Crystal record: SmNi2Zn2 (P4/nmm)

The starting structure is that of LaPd2Al2 (P4/nmm), with La replaced by Sm, Pd replaced by Ni, and Al replaced by Zn.

VASP relaxed the atoms and the lattice in PBE, with PBE PAW potentials (Ni_pv, Zn, Sm_3), a 520 eV cutoff, Gaussian smearing of 0.1 eV and 7×7×3 k-points along the computed cell's own vectors. The spins are collinear and spin–orbit coupling is left out, so no moment has an orbital part. An atom's moment is the part within a sphere round it, so the atoms' moments needn't add up to the cell's.

Computing times, on virtual CPUs of a shared Intel Xeon server
Method | k-points | Work | Runs | Total CPU time
PBE (VASP) | 7×7×3 | 1 cell of 10 atoms, relaxed | 8 | 2.1 h
A total includes any relaxation, mostly from another method's geometry, and further runs for band edges, spin states, other properties or references, whose cells and meshes can differ.

The 4f electrons of Sm are frozen in the core, as in Sm³⁺, so no computed moment includes theirs. By Hund's rules the free ion has 0.71 μB, from spin and orbit together, and a crystal's field can lower that. The PBE formation energy is against the pure elements, each relaxed by the same method, and has no fitted corrections. In a test on known compounds, such values lay typically 0.05 eV per atom from measured enthalpies, and over 0.18 in one case of ten. It doesn't show whether the crystal is stable against other compounds.

Property | Method and value
Net spin moment of the 10-atom cell, without the 4f electrons of Sm | PBE gives 0.00 μB
Formation energy | PBE gives −0.318 eV/atom
Volume | PBE gives 16.54 Å³ per atom

In PBE the state given has no atom with a moment of 0.1 μB or more, and no gap or one of under 0.1 eV. Its spins started with sizes of 1.5 μB on Ni. The crystal was first relaxed from a start with parallel spins, and two other patterns of signs were then tried at that geometry. Both ended with much the same moments as the first. An order that wasn't tried may lie lower. The relaxation kept the symmetry of the atoms and their starting spins. Any distortions of under 0.02 Å were then averaged out.

The crystal is tetragonal, P4/nmm (No. 129, origin choice 1), with a = 3.934 Å, c = 10.689 Å. These and the sites are of the conventional cell, and the computed one has 10 atoms.

Element | Site | Position | Spin moment in PBE, without the 4f electrons of Sm (μB)
Ni | 2a | 0, 0, 0 | 0.00
Ni | 2c | 1/2, 0, 0.3573 | 0.00
Zn | 2b | 0, 0, 1/2 | 0.00
Zn | 2c | 1/2, 0, 0.1303 | 0.00
Sm | 2c | 0, 1/2, 0.2503 | 0.00